Relaxed structures: HfVN2F2

Shear strain was applied to HfVN2F2 between [100] and [010]. The strain is the decrease of the right angle between them, in hundredths of a radian. Indices refer to the conventional cell of the ordered crystal (Pm). Only the atoms relaxed in the strained cells.

HfVN2F2 (Pm), spin-polarized, unstable to distortion according to a learned potential, relaxed in PBEsol:
{"group": "Pm", "cell": {"a": 4.774, "b": 3.18, "c": 4.81, "beta": 90.27}, "sites": [["F", "1a", 0.7856, 0, 0.8078], ["F", "1b", 0.7139, 0.5, 0.3103], ["Hf", "1b", 0.0424, 0.5, 0.0134], ["N", "1a", 0.2306, 0, 0.1897], ["N", "1b", 0.303, 0.5, 0.6656], ["V", "1a", 0.4246, 0, 0.5131]]}

HfVN2F2 (Pm), +0.75% shear strain between [100] and [010], spin-polarized, relaxed in PBEsol:
6
Lattice="4.7741 0.0179 -0.0002 0.0119 3.1794 0 -0.0225 -0.0001 4.8096" pbc="T T T"
Hf 0.209 1.589 0.064
N 1.106 3.177 0.913
F 3.41 1.68 1.493
V 2.028 3.139 2.468
N 1.437 1.568 3.2
F 3.731 0.02 3.885

HfVN2F2 (Pm), +1.5% shear strain between [100] and [010], spin-polarized, relaxed in PBEsol:
6
Lattice="4.7741 0.0358 -0.0002 0.0238 3.1794 0 -0.0225 -0.0002 4.8096" pbc="T T T"
Hf 0.216 1.59 0.063
N 1.116 3.176 0.914
F 3.42 1.737 1.494
V 2.04 3.117 2.469
N 1.441 1.557 3.198
F 3.73 0.039 3.885

HfVN2F2 (Pm), +2.25% shear strain between [100] and [010], spin-polarized, relaxed in PBEsol:
6
Lattice="4.7741 0.0537 -0.0002 0.0358 3.1794 0 -0.0225 -0.0003 4.8096" pbc="T T T"
Hf 0.223 1.593 0.062
N 1.127 3.176 0.914
F 3.431 1.778 1.496
V 2.05 3.104 2.47
N 1.444 1.553 3.196
F 3.728 0.058 3.886
